Relaxed structures: GaSe2

In GaSe2, a fraction x of the Se atoms was replaced by S. Every composition used one cell of 12 atoms with 8 of these sites, and the atoms and the lattice relaxed.

GaSe2 (P1), relaxed in LDA (CP2K):
12
Lattice="-2.8998 5.9054 0.0652 -0.3363 -3.3657 6.3868 4.7151 5.5434 -0.3144" pbc="T T T"
Se 2.843 5.538 1.277
Se -0.964 5.719 1.467
Se 2.105 3.551 2.655
Se -1.703 3.732 2.845
Se 1.643 7.316 3.904
Se 0.736 1.592 4.029
Ga 2.284 5.06 4.501
Ga -1.523 5.241 4.69
Se 0.447 4.847 6.123
Se -0.461 -0.877 6.247
Ga 0.557 2.407 6.256
Ga -0.351 -3.317 6.381

Ga4Se7S (P1), relaxed in PBEsol (our DFT code):
12
Lattice="-2.8303 5.9237 0.023 -0.2817 -3.4008 6.4875 4.8236 5.6669 -0.2363" pbc="T T T"
Ga 1.011 5.808 -0.097
Se 2.962 5.684 1.364
Se -0.902 5.798 1.484
Se 2.286 3.725 2.701
Se -1.539 3.863 2.777
Se 0.933 1.628 4.174
S 1.991 7.354 4.183
Ga 2.354 5.154 4.62
Ga -1.44 5.249 4.726
Se 0.499 4.849 6.219
Ga 1.697 8.179 6.228
Se -0.478 -0.965 6.284

Ga4Se7S (P1), relaxed in HSE06 (our DFT code):
12
Lattice="-2.5071 6.1243 -0.0944 -0.1629 -3.6065 6.7121 5.2679 6.3364 0.0365" pbc="T T T"
Ga 1.377 6.241 -0.017
Se -0.615 6.175 1.482
Se 3.291 6.323 1.563
Se -0.906 4.243 2.801
Se 2.959 4.404 2.9
Se 1.418 1.706 4.574
S 2.807 7.855 4.679
Ga -0.944 5.493 4.857
Ga 2.928 5.635 4.967
Se -0.375 -1.209 6.382
Se 0.98 5.062 6.382
Ga 2.583 8.821 6.64

Ga4Se3S5 (P1), relaxed in PBEsol (our DFT code):
12
Lattice="-2.7173 5.8254 0.0334 -0.238 -3.3192 6.3533 4.6974 5.61 -0.1573" pbc="T T T"
Ga 0 0.002 0.013
Ga 0.927 5.745 -0.041
S -0.874 5.668 1.458
Se 2.856 5.709 1.479
Se -1.415 3.817 2.685
S 2.318 3.875 2.696
Se 1.021 1.627 4.138
S 2.035 7.288 4.213
Ga 2.342 5.079 4.618
Ga -1.351 5.16 4.675
S -0.448 -1.009 6.094
S 0.518 4.738 6.052

Ga4Se3S5 (P1), relaxed in LDA (CP2K):
12
Lattice="-2.7504 5.7462 0.0419 -0.2798 -3.2809 6.2598 4.5889 5.4566 -0.2386" pbc="T T T"
Ga 0.848 5.643 -0.072
Se 2.776 5.537 1.393
S -0.928 5.555 1.421
S 2.195 3.687 2.613
Se -1.509 3.694 2.658
Se 0.868 1.585 3.998
S 1.808 7.124 4.02
Ga 2.231 4.947 4.482
Ga -1.416 5.078 4.602
S -0.456 -0.962 6.032
S 0.446 4.668 5.959
Ga -0.286 -3.264 6.258

Ga2SeS3 (P1), relaxed in r2SCAN (our DFT code):
12
Lattice="-2.5631 5.8699 -0.0098 -0.231 -3.394 6.402 4.8743 5.858 -0.0864" pbc="T T T"
Ga -0.003 0.027 0.042
Ga 1.153 5.891 -0.006
S -0.703 5.833 1.444
S 3.016 5.827 1.405
Se 2.517 4.007 2.633
Se -1.202 4.013 2.672
S 1.191 1.606 4.4
S 2.347 7.47 4.352
Ga 1.38 -0.599 4.728
Ga 2.536 5.265 4.68
S -0.447 -1.08 6.106
S 0.708 4.784 6.058

Ga2SeS3 (P1), relaxed in PBEsol (our DFT code):
12
Lattice="-2.6896 5.7192 0.0336 -0.2311 -3.2549 6.2821 4.666 5.5109 -0.149" pbc="T T T"
Ga -0.015 0.032 0.034
Ga 0.974 5.647 -0.024
S 2.832 5.484 1.352
S -0.846 5.589 1.443
Se 2.248 3.641 2.601
Se -1.43 3.745 2.693
S 2.013 7.215 4.138
S 1.024 1.6 4.196
Ga 2.36 5.02 4.55
Ga -1.318 5.124 4.641
S 0.557 4.695 6.005
S -0.431 -0.92 6.063

Ga2SeS3 (P1), relaxed in HSE06 (our DFT code):
12
Lattice="-2.4446 5.9257 -0.0432 -0.169 -3.4402 6.444 5.0203 6.0766 0.0391" pbc="T T T"
Ga -0.006 0.024 0.039
Ga 1.282 6.025 0.037
S -0.607 5.948 1.447
S 3.125 6.024 1.488
Se -0.979 4.134 2.692
Se 2.753 4.21 2.733
S 1.354 1.649 4.506
S 2.642 7.65 4.504
Ga 1.471 -0.562 4.806
Ga 2.759 5.439 4.804
S -0.384 -1.13 6.122
S 0.904 4.871 6.12

GaS2 (P1), relaxed in r2SCAN (our DFT code) (doubtful):
12
Lattice="-2.484 5.9208 -0.0265 -0.198 -3.4292 6.2937 4.9137 5.991 -0.0167" pbc="T T T"
Ga 1.194 5.95 0.013
Ga 4.892 5.985 0.018
S -0.666 5.897 1.464
S 3.033 5.932 1.469
S -1.021 4.214 2.633
S 2.678 4.249 2.637
S 1.255 1.608 4.335
S 2.47 7.563 4.313
Ga 2.626 5.363 4.633
Ga 1.411 -0.593 4.655
S -0.421 -1.145 5.996
S 0.794 4.81 5.974

GaS2 (P1), relaxed in PBEsol (our DFT code):
12
Lattice="-2.6331 5.7848 -0.0045 -0.2042 -3.325 6.2248 4.6818 5.6317 -0.1252" pbc="T T T"
Ga 4.64 5.618 -0.097
Ga 0.983 5.694 -0.037
S 2.83 5.603 1.402
S -0.827 5.679 1.462
S 2.387 3.903 2.541
S -1.271 3.98 2.601
S 2.165 7.271 4.108
S 1.141 1.563 4.173
Ga 2.373 5.073 4.496
Ga 1.349 -0.636 4.561
S 0.572 4.669 5.922
S -0.452 -1.039 5.987

GaS2 (P1), relaxed in LDA (CP2K):
12
Lattice="-2.6901 5.6895 0.0067 -0.266 -3.2823 6.1392 4.5279 5.4229 -0.2512" pbc="T T T"
Ga 4.468 5.414 -0.224
Ga 0.859 5.547 -0.095
S 2.705 5.4 1.301
S -0.904 5.533 1.43
S 2.23 3.695 2.414
S -1.379 3.828 2.543
S 1.872 7.057 3.894
S 0.953 1.501 4.016
Ga 2.186 4.888 4.336
Ga 1.267 -0.668 4.458
S 0.429 4.559 5.813
S -0.49 -0.998 5.935
